Computed properties of Fe3Pt5CoNi (Pm)

Fe3Pt5CoNi was built from Fe3Pt5Ni2 (P2/m; itself made from FePt by substitution) by replacing 50% of the Ni by Co in an ordered pattern.

How was it computed?
VASP relaxed the cell in r2SCAN, with PBE PAW potentials (Fe, Co, Ni, Pt), a 450 eV cutoff, Gaussian smearing of 0.1 eV. A copy was also relaxed with PBEsol (VASP) and the machine-learned potential MACE-MPA-0.

Computing times, on virtual CPUs of a shared Intel Xeon server
Method | k-points | One run
r2SCAN (VASP) | 5×8×5 | not given
PBEsol (VASP) | 5×8×5 | not given
MACE-MPA-0 | n/a | under 1 s on 1 CPU
PBEsol+DMFT (w2dynamics) | 10×6×6 | 25 min on 16 CPUs
One run is the wall time to compute the 10-atom cell from scratch, at fixed geometry with those k-points, plus any analysis of its bands, orbitals and charges, which differs between methods. DMFT's k-points and times are for primitive cells, which can have fewer atoms, and one run covers its bands and all the iterations of its loop.

r2SCAN tends to overstate a metal's moments. The density of states is a broadened average over interpolated bands, and can be 20% or more from the value at the Fermi level itself. The spins were started parallel, and another order may lie lower.

Where are the atoms?
The crystal is monoclinic (Pm). Its primitive cell in extended XYZ format, in Å:
10
Lattice="6.0687 0 -0.0115 0 3.6868 0 -0.0116 0 6.1135" pbc="T T T"
Fe 5.461 0 4.846
Fe 0.615 0 1.284
Fe 3.033 0 6.086
Co 1.78 0 3.663
Ni 4.254 0 2.432
Pt 6.057 1.843 3.049
Pt 2.44 1.843 1.832
Pt 4.855 1.843 0.614
Pt 1.199 1.843 5.505
Pt 3.62 1.843 4.252

What is known of its stability?
At 0 K, MACE-MPA-0 finds no imaginary vibration in a supercell of 80 atoms.

What does the calculation predict?
Property | r2SCAN | PBEsol | MACE-MPA-0
Formation energy (eV/atom) | −0.299 | −0.172 | −0.202
Spin moment per atom (μB) | 1.47 | 1.32 | n/a
Volume per atom (Å³) | 13.68 | 13.22 | 13.86
Bulk modulus (GPa) | n/a | n/a | 212
Density of states within 0.4 eV of E_F (states/eV per atom) | 0.60 | 0.95 | n/a

It has no band gap in r2SCAN. Dynamical mean-field theory (PBEsol+DMFT in w2dynamics; U = 7.3 eV and J = 0.88 eV on Co d; U = 6.6 eV and J = 0.82 eV on Fe d; U = 8.5 eV and J = 0.93 eV on Ni d) describes the paramagnet at 600 K. Such results depend on U and J. The paramagnet is a bad metal, in which d electrons of Fe scatter too strongly to form quasiparticles, so it has no mass enhancement. It has unscreened d moments of up to 2.8 μB.